Relaxed structures: Nb4SiC2P

In Nb4SiC2P, every Nb atom was replaced by Cr, Mo or Ta. Each began in the structure of Nb4SiC2P, and the atoms and the lattice relaxed within its symmetry.

Nb4SiC2P (P-6m2), relaxed in PBEsol (VASP):
{"group": "P-6m2", "cell": {"a": 3.24, "c": 11.863}, "sites": [["C", "2i", "2/3", "1/3", 0.254], ["Nb", "2g", 0, 0, 0.354], ["Nb", "2h", "1/3", "2/3", 0.1573], ["P", "1d", "1/3", "2/3", 0.5], ["Si", "1a", 0, 0, 0]]}

Mo4SiC2P (P-6m2), relaxed in PBEsol (VASP):
{"group": "P-6m2", "cell": {"a": 3.101, "c": 12.004}, "sites": [["C", "2i", "2/3", "1/3", 0.254], ["Mo", "2g", 0, 0, 0.3509], ["Mo", "2h", "1/3", "2/3", 0.1614], ["P", "1d", "1/3", "2/3", 0.5], ["Si", "1a", 0, 0, 0]]}

Ta4SiC2P (P-6m2), relaxed in PBEsol (VASP):
{"group": "P-6m2", "cell": {"a": 3.242, "c": 11.793}, "sites": [["C", "2i", "2/3", "1/3", 0.2538], ["P", "1d", "1/3", "2/3", 0.5], ["Si", "1a", 0, 0, 0], ["Ta", "2g", 0, 0, 0.3536], ["Ta", "2h", "1/3", "2/3", 0.1566]]}

Cr4SiC2P (P-6m2), held on the lattice of Nb4SiC2P, spin-polarized, relaxed in r2SCAN (VASP):
{"group": "P-6m2", "cell": {"a": 3.281, "c": 11.828}, "sites": [["C", "2i", "2/3", "1/3", 0.2593], ["Cr", "2g", 0, 0, 0.3598], ["Cr", "2h", "1/3", "2/3", 0.1736], ["P", "1d", "1/3", "2/3", 0.5], ["Si", "1a", 0, 0, 0]]}

Cr4SiC2P (P-6m2), held on the lattice of Nb4SiC2P, spin-polarized, relaxed in PBEsol (VASP):
{"group": "P-6m2", "cell": {"a": 3.24, "c": 11.863}, "sites": [["C", "2i", "2/3", "1/3", 0.2641], ["Cr", "2g", 0, 0, 0.3494], ["Cr", "2h", "1/3", "2/3", 0.1864], ["P", "1d", "1/3", "2/3", 0.5], ["Si", "1a", 0, 0, 0]]}
